Tetragonal Rb2Mg2AsSb from first principles

This crystal was modelled from Na2Mg2AsSb (P4mm) by replacing Na by Rb.

How was it computed?
Structure relaxed by PBEsol in the program VASP. Also run on that structure: the hybrid HSE06 (VASP). Relaxed separately: the machine-learned potential PET-MAD-S 1.6 and r2SCAN (VASP).

Computing times, on virtual CPUs of a shared Intel Xeon server
Method | k-points | One run
PBEsol (VASP) | 5×5×3 | 23 s on 1 CPU
r2SCAN (VASP) | 5×5×3 | 1.7 min on 1 CPU
HSE06 (VASP) | 3×3×2 | 1.9 min on 1 CPU
DD-r2SCANH (VASP) | 3×3×2 | 89 s on 1 CPU
PET-MAD-S 1.6 | n/a | under 1 s on 1 CPU
One run is the wall time to compute the 6-atom cell from scratch, at fixed geometry with those k-points, plus any analysis of its bands, orbitals and charges, which differs between methods. One run of DD-r2SCANH (VASP) leaves out the run for its permittivity.

Spin-orbit coupling is left out of the properties listed below, though the crystal holds Sb.

What does the calculation predict?
Property | PBEsol | HSE06 | PET-MAD-S 1.6 | r2SCAN
Band gap (eV) | 0.96 | 1.70 | n/a | 1.46
Formation energy (eV/atom) | −0.610 | n/a | −0.778 | −0.766
Volume per atom (Å³) | 30.73 | n/a | 31.13 | 31.40
Bulk modulus (GPa) | 24 | n/a | 24 | n/a
Harmonic-mean electron mass (m_e) | 0.136 | n/a | n/a | 0.177
Harmonic-mean hole mass (m_e) | 0.51 | n/a | n/a | 0.56
Shear modulus (GPa) | 16 | n/a | 17 | n/a
Debye temperature from elasticity (K) | 215 | n/a | 224 | n/a
Highest TO phonon at Γ (cm⁻¹) | 272 | n/a | 271 | 276

In PBEsol the gap is indirect; the valence edge is mainly Sb p and As p; the conduction edge is mainly As s, Sb s and Rb s.

What is known of its stability?
At 0 K, PBEsol finds no imaginary vibration at the zone centre.

Where are the atoms?
The crystal is tetragonal (P4mm). Its primitive cell in extended XYZ format, in Å:
6
Lattice="4.7162 0 0 0 4.7162 0 0 0 8.2885" pbc="T T T"
Rb 0 0 8.243
Rb 2.358 2.358 2.378
Mg 2.358 0 5.43
Mg 0 2.358 5.43
As 2.358 2.358 6.87
Sb 0 0 3.762